Relaxed structures: Nb2Co2In

Films of Nb2Co2In with (100) faces were cut to different thicknesses. Each has the bulk's composition, and bare surfaces. Indices refer to the conventional cell of the ordered crystal (P4/mbm). The in-plane lattice was held at the bulk's, and all atoms relaxed.

Nb2Co2In (P4/mbm), relaxed in r2SCAN+rVV10:
{"group": "P4/mbm", "cell": {"a": 7.007, "c": 3.061}, "sites": [["Co", "4h", 0.1262, 0.3738, 0.5], ["In", "2b", 0, 0, 0.5], ["Nb", "4g", 0.1687, 0.6687, 0]]}

The (100) surface of Nb2Co2In (P4/mbm), 3.5 Å film, spin-polarized, relaxed in r2SCAN:
5
Lattice="7.0295 0 0 0 3.0694 0 0 0 15.3531" pbc="T T F"
Co 0.891 1.535 6.531
Nb 5.925 0 6.836
In 3.515 1.535 7.677
Nb 1.104 0 8.517
Co 6.138 1.535 8.822

The (100) surface of Nb2Co2In (P4/mbm), 3.5 Å film, spin-polarized, relaxed in PBEsol:
5
Lattice="6.9853 0 0 0 3.0544 0 0 0 15.3531" pbc="T T F"
Nb 5.859 0 6.754
Co 0.846 1.527 6.781
In 3.493 1.527 7.677
Nb 1.127 0 8.599
Co 6.139 1.527 8.572

The (100) surface of Nb2Co2In (P4/mbm), 3.5 Å film, spin-polarized, relaxed in r2SCAN+rVV10:
5
Lattice="7.0075 0 0 0 3.0613 0 0 0 15.3531" pbc="T T F"
Co 0.896 1.531 6.539
Nb 5.908 0 6.827
In 3.504 1.531 7.677
Nb 1.1 0 8.526
Co 6.111 1.531 8.814

The (100) surface of Nb2Co2In (P4/mbm), 7.0 Å film, relaxed in r2SCAN:
10
Lattice="7.0295 0 0 0 3.0694 0 0 0 18.8458" pbc="T T F"
Nb 5.976 0 6.744
Co 0.781 1.535 6.84
In 3.441 1.535 7.439
Co 6.166 1.535 8.621
Nb 1.209 0 8.938
Nb 4.724 0 9.908
Co 2.651 1.535 10.225
In 6.956 1.535 11.407
Co 4.296 1.535 12.006
Nb 2.461 0 12.102

The (100) surface of Nb2Co2In (P4/mbm), 7.0 Å film, relaxed in PBEsol:
10
Lattice="6.9853 0 0 0 3.0544 0 0 0 18.8458" pbc="T T F"
Nb 5.934 0 6.76
Co 0.788 1.527 6.857
In 3.423 1.527 7.462
Co 6.126 1.527 8.62
Nb 1.193 0 8.932
Nb 4.685 0 9.914
Co 2.633 1.527 10.226
In 6.915 1.527 11.384
Co 4.28 1.527 11.989
Nb 2.442 0 12.086

The (100) surface of Nb2Co2In (P4/mbm), 7.0 Å film, relaxed in r2SCAN+rVV10:
10
Lattice="7.0075 0 0 0 3.0613 0 0 0 18.8458" pbc="T T F"
Nb 5.955 0 6.736
Co 0.783 1.531 6.841
In 3.432 1.531 7.451
Co 6.146 1.531 8.616
Nb 1.203 0 8.938
Nb 4.707 0 9.907
Co 2.642 1.531 10.23
In 6.935 1.531 11.394
Co 4.287 1.531 12.005
Nb 2.451 0 12.109

The (100) surface of Nb2Co2In (P4/mbm), 10.5 Å film, relaxed in r2SCAN:
15
Lattice="7.0295 0 0 0 3.0694 0 0 0 22.3384" pbc="T T F"
Nb 6.006 0 6.73
Co 0.813 1.535 6.831
In 3.479 1.535 7.37
Co 6.158 1.535 8.592
Nb 1.303 0 8.87
Nb 4.636 0 9.912
Co 2.657 1.535 10.287
In 0 1.535 11.169
Co 4.373 1.535 12.052
Nb 2.393 0 12.427
Nb 5.727 0 13.468
Co 0.871 1.535 13.747
In 3.551 1.535 14.969
Co 6.216 1.535 15.508
Nb 1.023 0 15.608

The (100) surface of Nb2Co2In (P4/mbm), 10.5 Å film, relaxed in PBEsol:
15
Lattice="6.9853 0 0 0 3.0544 0 0 0 22.3384" pbc="T T F"
Nb 5.971 0 6.752
Co 0.822 1.527 6.858
In 3.465 1.527 7.406
Co 6.128 1.527 8.604
Nb 1.288 0 8.884
Nb 4.611 0 9.927
Co 2.639 1.527 10.294
In 0 1.527 11.169
Co 4.346 1.527 12.044
Nb 2.374 0 12.411
Nb 5.697 0 13.455
Co 0.857 1.527 13.734
In 3.52 1.527 14.932
Co 6.163 1.527 15.48
Nb 1.014 0 15.586

The (100) surface of Nb2Co2In (P4/mbm), 10.5 Å film, relaxed in r2SCAN+rVV10:
15
Lattice="7.0075 0 0 0 3.0613 0 0 0 22.3384" pbc="T T F"
Nb 5.986 0 6.729
Co 0.816 1.531 6.836
In 3.47 1.531 7.393
Co 6.141 1.531 8.594
Nb 1.292 0 8.879
Nb 4.626 0 9.918
Co 2.647 1.531 10.29
In 0 1.531 11.169
Co 4.361 1.531 12.049
Nb 2.381 0 12.421
Nb 5.715 0 13.459
Co 0.866 1.531 13.744
In 3.537 1.531 14.945
Co 6.192 1.531 15.502
Nb 1.022 0 15.61

The (100) surface of Nb2Co2In (P4/mbm), 14.0 Å film, relaxed in r2SCAN:
20
Lattice="7.0295 0 0 0 3.0694 0 0 0 25.831" pbc="T T F"
Nb 5.991 0 6.714
Co 0.794 1.535 6.816
In 3.46 1.535 7.367
Co 6.141 1.535 8.573
Nb 1.273 0 8.865
Nb 4.632 0 9.919
Co 2.65 1.535 10.271
In 7.012 1.535 11.152
Co 4.396 1.535 12.041
Nb 2.312 0 12.352
Nb 5.827 0 13.479
Co 0.882 1.535 13.79
In 3.497 1.535 14.679
Co 6.165 1.535 15.56
Nb 1.118 0 15.912
Nb 4.787 0 16.966
Co 2.626 1.535 17.258
In 6.975 1.535 18.464
Co 4.309 1.535 19.015
Nb 2.476 0 19.117

The (100) surface of Nb2Co2In (P4/mbm), 14.0 Å film, relaxed in PBEsol:
20
Lattice="6.9853 0 0 0 3.0544 0 0 0 25.831" pbc="T T F"
Nb 5.953 0 6.752
Co 0.803 1.527 6.854
In 3.445 1.527 7.413
Co 6.109 1.527 8.597
Nb 1.26 0 8.888
Nb 4.601 0 9.942
Co 2.627 1.527 10.29
In 6.964 1.527 11.164
Co 4.362 1.527 12.045
Nb 2.293 0 12.356
Nb 5.786 0 13.475
Co 0.87 1.527 13.786
In 3.471 1.527 14.667
Co 6.12 1.527 15.541
Nb 1.109 0 15.889
Nb 4.752 0 16.943
Co 2.617 1.527 17.234
In 6.938 1.527 18.418
Co 4.296 1.527 18.977
Nb 2.461 0 19.079

The (100) surface of Nb2Co2In (P4/mbm), 14.0 Å film, relaxed in r2SCAN+rVV10:
20
Lattice="7.0075 0 0 0 3.0613 0 0 0 25.831" pbc="T T F"
Nb 5.97 0 6.719
Co 0.797 1.531 6.828
In 3.452 1.531 7.396
Co 6.123 1.531 8.581
Nb 1.263 0 8.879
Nb 4.622 0 9.928
Co 2.639 1.531 10.279
In 6.989 1.531 11.158
Co 4.382 1.531 12.045
Nb 2.304 0 12.353
Nb 5.807 0 13.478
Co 0.878 1.531 13.786
In 3.485 1.531 14.673
Co 6.143 1.531 15.552
Nb 1.119 0 15.903
Nb 4.767 0 16.952
Co 2.619 1.531 17.25
In 6.956 1.531 18.435
Co 4.301 1.531 19.003
Nb 2.466 0 19.112
